Relaxed structures: ZrN

Biaxial strain was applied to ZrN in the (001) plane. Positive strain is tensile. The atoms and the rest of the lattice relaxed, so that the only stress is the imposed one.

ZrN (Fm-3m), -3% biaxial strain in the (001) plane, relaxed in PBE (VASP):
{"group": "I4/mmm", "cell": {"a": 3.153, "c": 4.655}, "sites": [["N", "2a", 0, 0, 0], ["Zr", "2b", 0, 0, 0.5]]}

ZrN (Fm-3m), -1.5% biaxial strain in the (001) plane, relaxed in PBE (VASP):
{"group": "I4/mmm", "cell": {"a": 3.201, "c": 4.626}, "sites": [["N", "2a", 0, 0, 0], ["Zr", "2b", 0, 0, 0.5]]}

ZrN (Fm-3m), +1.5% biaxial strain in the (001) plane, relaxed in PBE (VASP):
{"group": "I4/mmm", "cell": {"a": 3.299, "c": 4.566}, "sites": [["N", "2a", 0, 0, 0], ["Zr", "2b", 0, 0, 0.5]]}

ZrN (Fm-3m), +3% biaxial strain in the (001) plane, relaxed in PBE (VASP):
{"group": "I4/mmm", "cell": {"a": 3.348, "c": 4.538}, "sites": [["N", "2a", 0, 0, 0], ["Zr", "2b", 0, 0, 0.5]]}

ZrN (Fm-3m), +3% biaxial strain in the (001) plane, other dimensions held, relaxed in PBE (VASP):
{"group": "I4/mmm", "cell": {"a": 3.348, "c": 4.596}, "sites": [["N", "2a", 0, 0, 0], ["Zr", "2b", 0, 0, 0.5]]}
